Crystal record: C2HgN2Te2 (Cmce)

C2HgN2Te2 was built from C2HgN2O2 (Cmce) by replacing O by Te.

How was it computed?
The geometry is from r2SCAN+D3(BJ) (VASP, 520 eV cutoff) under symmetry constraints.

Computing times, on virtual CPUs of a shared Intel Xeon server
Method | k-points | One run
r2SCAN+D3(BJ) (VASP) | 6×6×4 | not given
r2SCAN+D3(BJ) (GPAW) | 6×6×4 | 12 min on 8 CPUs
mBEEF (VASP) | 6×6×4 | not given
r2SCAN (VASP) | 6×6×4 | not given
HSE06+D3(BJ) (VASP) | 3×3×2 | not given
One run is the wall time to compute the 14-atom cell from scratch, at fixed geometry with those k-points, plus any analysis of its bands, orbitals and charges, which differs between methods.

An atom moved by 1.2 Å as the cell relaxed, so its bonds may not be those that it was built with. The cell's proportions changed by 26% as it relaxed. A machine-learned potential finds that this structure, once disturbed, distorts and gains at least 61 meV per atom. The formation energy's elemental references include diamond-cubic C. The density of states is a broadened average over interpolated bands, and can be 20% or more from the value at the Fermi level itself.

Where are the atoms?
The crystal is orthorhombic (Cmce). Its primitive cell in extended XYZ format, in Å:
14
Lattice="3.2475 -6.8601 0 3.2475 6.8601 0 0 0 7.6786" pbc="T T T"
C 3.248 -5.002 0.848
C 3.248 5.002 6.83
C 3.248 -1.858 4.688
C 3.248 1.858 2.991
N 3.248 -2.884 5.234
N 3.248 2.884 2.445
N 3.248 -3.976 1.394
N 3.248 3.976 6.284
Te 3.248 -5.764 4.559
Te 3.248 5.764 3.119
Te 3.248 -1.096 0.72
Te 3.248 1.096 6.959
Hg 0 0 0
Hg 3.248 0 3.839

What does the calculation predict?
Method | Formation energy (eV/atom) | Volume per atom (Å³) | Density of states within 0.4 eV of E_F (states/eV per atom)
r2SCAN+D3(BJ) | 0.609 | 24.44 | 0.34

It has no band gap in r2SCAN+D3(BJ), and the states at the Fermi level are mainly Te p.

What is known of its stability?
In r2SCAN+D3(BJ) it is unstable against its elements.